Trigonal Ta3TiV2C6 from first principles

The starting structure is that of TaC (Fm-3m), with 1/3 of the Ta replaced by V and 1/6 of the Ta replaced by Ti in one ordered arrangement.

Structure relaxed by r2SCAN in our DFT code. Relaxed separately: the hybrid HSE06 (our DFT code), PBEsol (our DFT code) and the machine-learned potential PET-OMAD-S.

Computing times, on virtual CPUs of a shared AMD EPYC server
Method | k-points | One run
r2SCAN (our DFT code) | 13×13×2 | 54 s on 1 CPU
r2SCAN (VASP) | 13×13×2 | not given
PBEsol (our DFT code) | 13×13×2 | 24 s on 1 CPU
r2SCAN+SOC (our DFT code) | 13×13×2 | 2.3 min on 1 CPU
HSE06 (our DFT code) | 12×12×2 | 69 s on 6 CPUs
PET-OMAD-S | n/a | under 1 s on 1 CPU
One run is the wall time to compute the 12-atom cell from scratch, at fixed geometry with those k-points, plus any analysis of its bands, orbitals and charges, which differs between methods.

The formation energy's elemental references include diamond-cubic C. HSE06 tends to make a metal's bands too wide and its moments too large, so a GGA is often nearer to measurement. The density of states is a broadened average over interpolated bands, and can be 20% or more from the value at the Fermi level itself.

The crystal is trigonal, P3m1 (No. 156), with a = 3.080 Å, c = 14.970 Å. Its sites are C 1b (1/3, 2/3, 0.9264), 1a (0, 0, 0.7595), 1c (2/3, 1/3, 0.5856), 1b (1/3, 2/3, 0.4100), 1a (0, 0, 0.2369), 1c (2/3, 1/3, 0.0813); Ti 1c (2/3, 1/3, 0.8444); V 1a (0, 0, 0.0052), 1b (1/3, 2/3, 0.1570); Ta 1b (1/3, 2/3, 0.6728), 1a (0, 0, 0.4983), 1c (2/3, 1/3, 0.3226).

Property | r2SCAN | HSE06 | PBEsol | PET-OMAD-S
Formation energy (eV/atom) | −0.720 | −0.700 | −0.652 | −0.671
Volume per atom (Å³) | 10.25 | 10.09 | 10.07 | 10.04
Bulk modulus (GPa) | n/a | n/a | 320 | 289
Density of states within 0.4 eV of E_F (states/eV per atom) | 0.39 | 0.31 | 0.40 | n/a
Shear modulus (GPa) | n/a | n/a | 216 | 173
Debye temperature from elasticity (K) | n/a | n/a | 692 | 621

It has no band gap in r2SCAN, and the states at the Fermi level are mainly V d and Ta d. It has none in HSE06 either.

At 0 K, PET-OMAD-S finds no imaginary vibration in a supercell of 48 atoms.